Relaxed structures: RuCo2NiSi8

Hydrostatic pressure was applied to RuCo2NiSi8. The atoms and the lattice relaxed at each pressure.

RuCo2NiSi8 (P4/mmm), relaxed in PBEsol (VASP):
{"group": "P4/mmm", "cell": {"a": 5.346, "c": 5.531}, "sites": [["Co", "2e", 0, 0.5, 0.5], ["Ni", "1a", 0, 0, 0], ["Ru", "1c", 0.5, 0.5, 0], ["Si", "8r", 0.246, 0.246, 0.2618]]}

RuCo2NiSi8 (P4/mmm), at 2 GPa, relaxed in PBEsol (VASP):
{"group": "P4/mmm", "cell": {"a": 5.332, "c": 5.503}, "sites": [["Co", "2e", 0, 0.5, 0.5], ["Ni", "1a", 0, 0, 0], ["Ru", "1c", 0.5, 0.5, 0], ["Si", "8r", 0.2458, 0.2458, 0.2616]]}

RuCo2NiSi8 (P4/mmm), at 4 GPa, relaxed in PBEsol (VASP):
{"group": "P4/mmm", "cell": {"a": 5.319, "c": 5.475}, "sites": [["Co", "2e", 0, 0.5, 0.5], ["Ni", "1a", 0, 0, 0], ["Ru", "1c", 0.5, 0.5, 0], ["Si", "8r", 0.2456, 0.2456, 0.2613]]}

RuCo2NiSi8 (P4/mmm), at 6 GPa, relaxed in PBEsol (VASP):
{"group": "P4/mmm", "cell": {"a": 5.31, "c": 5.439}, "sites": [["Co", "2e", 0, 0.5, 0.5], ["Ni", "1a", 0, 0, 0], ["Ru", "1c", 0.5, 0.5, 0], ["Si", "8r", 0.2454, 0.2454, 0.2609]]}

RuCo2NiSi8 (P4/mmm), at 8 GPa, relaxed in PBEsol (VASP):
{"group": "P4/mmm", "cell": {"a": 5.297, "c": 5.415}, "sites": [["Co", "2e", 0, 0.5, 0.5], ["Ni", "1a", 0, 0, 0], ["Ru", "1c", 0.5, 0.5, 0], ["Si", "8r", 0.2453, 0.2453, 0.2607]]}

RuCo2NiSi8 (P4/mmm), at 8 GPa, relaxed in r2SCAN (VASP):
{"group": "P4/mmm", "cell": {"a": 5.301, "c": 5.42}, "sites": [["Co", "2e", 0, 0.5, 0.5], ["Ni", "1a", 0, 0, 0], ["Ru", "1c", 0.5, 0.5, 0], ["Si", "8r", 0.2452, 0.2452, 0.261]]}
